Relaxed structures: BiSbTe3

A uniaxial stress strained BiSbTe3 along [1-100]. Positive strain is tensile. The atoms and the rest of the lattice relaxed, so that the only stress is the imposed one.

BiSbTe3 (R3m), +1.5% uniaxial strain along [1-100], relaxed in PBE+D3(BJ) (GPAW):
{"group": "Cm", "cell": {"a": 7.599, "b": 4.307, "c": 10.267, "beta": 104.82}, "sites": [["Bi", "2a", 0.1004, 0.5, 0.8014], ["Sb", "2a", 0.4, 0, 0.2001], ["Te", "2a", 0.0022, 0, 0.0065], ["Te", "2a", 0.2079, 0, 0.6241], ["Te", "2a", 0.2895, 0.5, 0.3679]]}

BiSbTe3 (R3m), +2.25% uniaxial strain along [1-100], relaxed in PBE+D3(BJ) (GPAW):
{"group": "Cm", "cell": {"a": 7.655, "b": 4.3, "c": 10.249, "beta": 105.19}, "sites": [["Bi", "2a", 0.1003, 0.5, 0.8013], ["Sb", "2a", 0.4, 0, 0.2003], ["Te", "2a", 0.0021, 0, 0.0065], ["Te", "2a", 0.2078, 0, 0.6239], ["Te", "2a", 0.2897, 0.5, 0.3681]]}

BiSbTe3 (R3m), +2.25% uniaxial strain along [1-100], other dimensions held, relaxed in PBE+D3(BJ) (GPAW):
{"group": "Cm", "cell": {"a": 7.655, "b": 4.322, "c": 10.311, "beta": 104.33}, "sites": [["Bi", "2a", 0.3979, 0, 0.1977], ["Sb", "2a", 0.1023, 0.5, 0.8009], ["Te", "2a", 0.2145, 0, 0.6346], ["Te", "2a", 0.2877, 0.5, 0.3733], ["Te", "2a", 0.4976, 0.5, 0.9935]]}
